Relaxed structures: PtSnSeS2

Biaxial strain was applied to PtSnSeS2 in the (010) plane. Positive strain is tensile. Indices refer to the conventional cell of the ordered crystal (C2/m). The atoms and the rest of the lattice relaxed, so that the only stress is the imposed one.

PtSnSeS2 (C2/m), -0.75% biaxial strain in the (010) plane, relaxed in r2SCAN+rVV10 (our DFT code):
{"group": "C2/m", "cell": {"a": 14.974, "b": 3.647, "c": 9.519, "beta": 111.08}, "sites": [["Pt", "4i", 0.1271, 0, 0.4862], ["S", "4i", 0.1318, 0, 0.9879], ["S", "4i", 0.1709, 0.5, 0.6518], ["Se", "4i", 0.1069, 0.5, 0.3058], ["Sn", "4i", 0.0766, 0.5, 0.8139]]}

PtSnSeS2 (C2/m), -0.75% biaxial strain in the (010) plane, relaxed in rVV10 (our DFT code):
{"group": "C2/m", "cell": {"a": 15.184, "b": 3.715, "c": 9.511, "beta": 110.97}, "sites": [["Pt", "4i", 0.128, 0, 0.4873], ["S", "4i", 0.134, 0, 0.9987], ["S", "4i", 0.1738, 0.5, 0.6555], ["Se", "4i", 0.1066, 0.5, 0.3034], ["Sn", "4i", 0.0788, 0.5, 0.8212]]}

PtSnSeS2 (C2/m), -0.75% biaxial strain in the (010) plane, relaxed in optB88-vdW (CP2K):
{"group": "C2/m", "cell": {"a": 15.222, "b": 3.709, "c": 9.581, "beta": 111.26}, "sites": [["Pt", "4i", 0.1291, 0, 0.4887], ["S", "4i", 0.1335, 0, 0.9945], ["S", "4i", 0.1757, 0.5, 0.6558], ["Se", "4i", 0.1063, 0.5, 0.3053], ["Sn", "4i", 0.0791, 0.5, 0.8176]]}

PtSnSeS2 (C2/m), -1.5% biaxial strain in the (010) plane, relaxed in r2SCAN+rVV10 (our DFT code):
{"group": "C2/m", "cell": {"a": 14.861, "b": 3.654, "c": 9.447, "beta": 111.08}, "sites": [["Pt", "4i", 0.127, 0, 0.485], ["S", "4i", 0.1327, 0, 0.9905], ["S", "4i", 0.1702, 0.5, 0.6515], ["Se", "4i", 0.1084, 0.5, 0.3042], ["Sn", "4i", 0.0762, 0.5, 0.8159]]}

PtSnSeS2 (C2/m), -1.5% biaxial strain in the (010) plane, relaxed in rVV10 (our DFT code):
{"group": "C2/m", "cell": {"a": 15.07, "b": 3.724, "c": 9.439, "beta": 110.97}, "sites": [["Pt", "4i", 0.1278, 0, 0.4862], ["S", "4i", 0.1347, 0, 0.0011], ["S", "4i", 0.1732, 0.5, 0.6551], ["Se", "4i", 0.1078, 0.5, 0.3019], ["Sn", "4i", 0.0785, 0.5, 0.8231]]}

PtSnSeS2 (C2/m), -1.5% biaxial strain in the (010) plane, relaxed in optB88-vdW (CP2K):
{"group": "C2/m", "cell": {"a": 15.107, "b": 3.717, "c": 9.509, "beta": 111.26}, "sites": [["Pt", "4i", 0.129, 0, 0.4878], ["S", "4i", 0.1342, 0, 0.997], ["S", "4i", 0.1752, 0.5, 0.6556], ["Se", "4i", 0.1076, 0.5, 0.3039], ["Sn", "4i", 0.0787, 0.5, 0.8195]]}

PtSnSeS2 (C2/m), -2.25% biaxial strain in the (010) plane, relaxed in r2SCAN+rVV10 (our DFT code):
{"group": "C2/m", "cell": {"a": 14.748, "b": 3.663, "c": 9.375, "beta": 111.08}, "sites": [["Pt", "4i", 0.1268, 0, 0.4837], ["S", "4i", 0.1335, 0, 0.9929], ["S", "4i", 0.1692, 0.5, 0.6508], ["Se", "4i", 0.1099, 0.5, 0.3026], ["Sn", "4i", 0.0758, 0.5, 0.8179]]}

PtSnSeS2 (C2/m), -2.25% biaxial strain in the (010) plane, relaxed in rVV10 (our DFT code):
{"group": "C2/m", "cell": {"a": 14.955, "b": 3.735, "c": 9.367, "beta": 110.97}, "sites": [["Pt", "4i", 0.1276, 0, 0.4851], ["S", "4i", 0.1354, 0, 0.0032], ["S", "4i", 0.1722, 0.5, 0.6545], ["Se", "4i", 0.1094, 0.5, 0.3006], ["Sn", "4i", 0.078, 0.5, 0.8248]]}

PtSnSeS2 (C2/m), -2.25% biaxial strain in the (010) plane, relaxed in optB88-vdW (CP2K):
{"group": "C2/m", "cell": {"a": 14.992, "b": 3.727, "c": 9.436, "beta": 111.26}, "sites": [["Pt", "4i", 0.1289, 0, 0.4867], ["S", "4i", 0.1349, 0, 0.9992], ["S", "4i", 0.1743, 0.5, 0.6552], ["Se", "4i", 0.1092, 0.5, 0.3025], ["Sn", "4i", 0.0781, 0.5, 0.8212]]}

PtSnSeS2 (C2/m), -2.25% biaxial strain in the (010) plane, other dimensions held, relaxed in r2SCAN+rVV10 (our DFT code):
{"group": "C2/m", "cell": {"a": 14.748, "b": 3.64, "c": 9.375, "beta": 111.08}, "sites": [["Pt", "4i", 0.1269, 0, 0.4843], ["S", "4i", 0.1337, 0, 0.9943], ["S", "4i", 0.1697, 0.5, 0.6521], ["Se", "4i", 0.1098, 0.5, 0.3024], ["Sn", "4i", 0.0758, 0.5, 0.8184]]}

PtSnSeS2 (C2/m), -2.25% biaxial strain in the (010) plane, other dimensions held, relaxed in rVV10 (our DFT code):
{"group": "C2/m", "cell": {"a": 14.955, "b": 3.706, "c": 9.367, "beta": 110.97}, "sites": [["Pt", "4i", 0.1278, 0, 0.4858], ["S", "4i", 0.1356, 0, 0.0045], ["S", "4i", 0.1726, 0.5, 0.6561], ["Se", "4i", 0.1095, 0.5, 0.3004], ["Sn", "4i", 0.0777, 0.5, 0.8252]]}

PtSnSeS2 (C2/m), -2.25% biaxial strain in the (010) plane, other dimensions held, relaxed in optB88-vdW (CP2K):
{"group": "C2/m", "cell": {"a": 14.992, "b": 3.701, "c": 9.436, "beta": 111.26}, "sites": [["Pt", "4i", 0.129, 0, 0.4872], ["S", "4i", 0.1351, 0, 0.0005], ["S", "4i", 0.1746, 0.5, 0.6565], ["Se", "4i", 0.1092, 0.5, 0.3022], ["Sn", "4i", 0.078, 0.5, 0.8216]]}
